Relaxed structures: ZrTe

In ZrTe, every Zr atom was replaced by Ge or Y. Each began in the structure of ZrTe, and the atoms and the lattice relaxed within its symmetry.

GeTe (P-6m2), unstable to distortion according to a learned potential, relaxed in PBE (VASP):
{"group": "P-6m2", "cell": {"a": 4.019, "c": 3.919}, "sites": [["Ge", "1e", "2/3", "1/3", 0], ["Te", "1b", 0, 0, 0.5]]}

YTe (P-6m2), held on the lattice of ZrTe, relaxed in PBE (VASP):
{"group": "P-6m2", "cell": {"a": 3.795, "c": 3.89}, "sites": [["Te", "1b", 0, 0, 0.5], ["Y", "1e", "2/3", "1/3", 0]]}
